Crystal record: SnSi7Ge7C (R3m)

SnSi7Ge7C was modelled from SnSi7Ge8 (F-43m; itself made from SiGe by substitution) by replacing 12.5% of the Ge by C in an ordered pattern.

Structure relaxed by LDA in a DFT program. Relaxed separately: the machine-learned potential MACE-MPA-0.

Computing times, on virtual CPUs of a shared Intel Xeon (Granite Rapids) server
Method | k-points | One run
LDA | 5×5×5 | 4.9 min on 1 CPU
MACE-MPA-0 | n/a | under 1 s on 1 CPU
One run is the wall time to compute the 16-atom cell from scratch, at fixed geometry with those k-points, plus any analysis of its bands, orbitals and charges, which differs between methods.

The density of states is a broadened average over interpolated bands, and can be 20% or more from the value at the Fermi level itself. The formation energy's elemental references include diamond-cubic C. The hardness isn't simulated, but is estimated as 0.151 times the shear modulus, by Teter's empirical rule. In tests on known covalent crystals, that was typically within 20% of the measured hardness, and at times 50% off. It leaves out the hardening of real samples by alloying, dopants and other defects.

data_SnSi7Ge7C
_symmetry_space_group_name_H-M 'R3m'
_symmetry_Int_Tables_number 160
_cell_length_a 7.653
_cell_length_b 7.653
_cell_length_c 18.879
_cell_angle_alpha 90
_cell_angle_beta 90
_cell_angle_gamma 120
loop_
_atom_site_label
_atom_site_fract_x
_atom_site_fract_y
_atom_site_fract_z
Si1 0.1876 0.3752 0.0791
Si2 0 0 0.7499
Si3 0.0009 0.5004 0.251
C1 0 0 0.382
Ge1 0.3326 0.1663 0.0425
Ge2 0.1755 0.3509 0.2049
Ge3 0 0 0.8749
Sn1 0 0 0.2608

Property | Method and value
Formation energy (eV/atom) | LDA gives 0.148, MACE-MPA-0 gives 0.142
Volume per atom (Å³) | LDA gives 19.95, MACE-MPA-0 gives 21.02
Bulk modulus (GPa) | LDA gives 86, MACE-MPA-0 gives 65
Vickers hardness estimate (GPa) | LDA gives 8.2, MACE-MPA-0 gives 4.8
Density of states within 0.4 eV of E_F (states/eV per atom) | LDA gives 0.10

It has no band gap in LDA.

At 0 K, LDA finds no imaginary vibration at the zone centre. In LDA it is unstable against its elements.